Relaxed structures: InAlO3

Biaxial strain was applied to InAlO3 in the (0001) plane. Positive strain is tensile. The atoms and the rest of the lattice relaxed, so that the only stress is the imposed one.

InAlO3 (R3), +0.75% biaxial strain in the (0001) plane, relaxed in PBEsol (VASP):
{"group": "R3", "cell": {"a": 5.293, "c": 13.571}, "sites": [["Al", "3a", 0, 0, 0.3054], ["Al", "3a", 0, 0, 0.5044], ["In", "3a", 0, 0, 0.7169], ["In", "3a", 0, 0, 0.9908], ["O", "9b", 0.0436, 0.3537, 0.2516], ["O", "9b", 0.0736, 0.6918, 0.076]]}

InAlO3 (R3), +1.5% biaxial strain in the (0001) plane, relaxed in PBEsol (VASP):
{"group": "R3", "cell": {"a": 5.333, "c": 13.514}, "sites": [["Al", "3a", 0, 0, 0.4957], ["Al", "3a", 0, 0, 0.695], ["In", "3a", 0, 0, 0.0085], ["In", "3a", 0, 0, 0.2831], ["O", "9b", 0.0209, 0.3765, 0.0817], ["O", "9b", 0.0236, 0.7398, 0.5909]]}

InAlO3 (R3), +2.25% biaxial strain in the (0001) plane, relaxed in PBEsol (VASP):
{"group": "R3", "cell": {"a": 5.372, "c": 13.459}, "sites": [["Al", "3a", 0, 0, 0.4957], ["Al", "3a", 0, 0, 0.6953], ["In", "3a", 0, 0, 0.0078], ["In", "3a", 0, 0, 0.2831], ["O", "9b", 0.0214, 0.3119, 0.4149], ["O", "9b", 0.0221, 0.7395, 0.5911]]}

InAlO3 (R3), +2.25% biaxial strain in the (0001) plane, other dimensions held, relaxed in PBEsol (VASP):
{"group": "R3", "cell": {"a": 5.372, "c": 13.631}, "sites": [["Al", "3a", 0, 0, 0.496], ["Al", "3a", 0, 0, 0.6942], ["In", "3a", 0, 0, 0.008], ["In", "3a", 0, 0, 0.2851], ["O", "9b", 0.0217, 0.3773, 0.081], ["O", "9b", 0.0222, 0.7396, 0.5913]]}
